Relaxed structures: Cd4SnSiO8

A uniaxial stress strained Cd4SnSiO8 along [001]. Positive strain is tensile. The atoms and the rest of the lattice relaxed, so that the only stress is the imposed one.

Cd4SnSiO8 (I-4), relaxed in PBEsol (Quantum ESPRESSO):
{"group": "I-4", "cell": {"a": 7.634, "c": 6.958}, "sites": [["Cd", "8g", 0.1871, 0.7502, 0.8942], ["O", "8g", 0.0094, 0.6887, 0.1326], ["O", "8g", 0.0253, 0.7769, 0.6358], ["Si", "2c", 0, 0.5, 0.25], ["Sn", "2b", 0, 0, 0.5]]}

Cd4SnSiO8 (I-4), -1.5% uniaxial strain along [001], relaxed in PBEsol (Quantum ESPRESSO):
{"group": "I-4", "cell": {"a": 7.679, "c": 6.853}, "sites": [["Cd", "8g", 0.19, 0.7505, 0.8952], ["O", "8g", 0.0088, 0.6881, 0.132], ["O", "8g", 0.0243, 0.7775, 0.6366], ["Si", "2c", 0, 0.5, 0.25], ["Sn", "2b", 0, 0, 0.5]]}

Cd4SnSiO8 (I-4), -0.75% uniaxial strain along [001], relaxed in PBEsol (Quantum ESPRESSO):
{"group": "I-4", "cell": {"a": 7.657, "c": 6.905}, "sites": [["Cd", "8g", 0.1886, 0.7504, 0.8947], ["O", "8g", 0.0091, 0.6884, 0.1323], ["O", "8g", 0.0248, 0.7772, 0.6363], ["Si", "2c", 0, 0.5, 0.25], ["Sn", "2b", 0, 0, 0.5]]}

Cd4SnSiO8 (I-4), +0.75% uniaxial strain along [001], relaxed in PBEsol (Quantum ESPRESSO):
{"group": "I-4", "cell": {"a": 7.611, "c": 7.01}, "sites": [["Cd", "8g", 0.1855, 0.7501, 0.8938], ["O", "8g", 0.0097, 0.6889, 0.1328], ["O", "8g", 0.0257, 0.7765, 0.6355], ["Si", "2c", 0, 0.5, 0.25], ["Sn", "2b", 0, 0, 0.5]]}

Cd4SnSiO8 (I-4), +1.5% uniaxial strain along [001], relaxed in PBEsol (Quantum ESPRESSO):
{"group": "I-4", "cell": {"a": 7.589, "c": 7.062}, "sites": [["Cd", "8g", 0.1839, 0.7499, 0.8934], ["O", "8g", 0.0098, 0.6891, 0.133], ["O", "8g", 0.0261, 0.7762, 0.6353], ["Si", "2c", 0, 0.5, 0.25], ["Sn", "2b", 0, 0, 0.5]]}

Cd4SnSiO8 (I-4), +1.5% uniaxial strain along [001], other dimensions held, relaxed in PBEsol (Quantum ESPRESSO):
{"group": "I-4", "cell": {"a": 7.634, "c": 7.062}, "sites": [["Cd", "8g", 0.1828, 0.75, 0.8936], ["O", "8g", 0.007, 0.6875, 0.1315], ["O", "8g", 0.0222, 0.7785, 0.6379], ["Si", "2c", 0, 0.5, 0.25], ["Sn", "2b", 0, 0, 0.5]]}
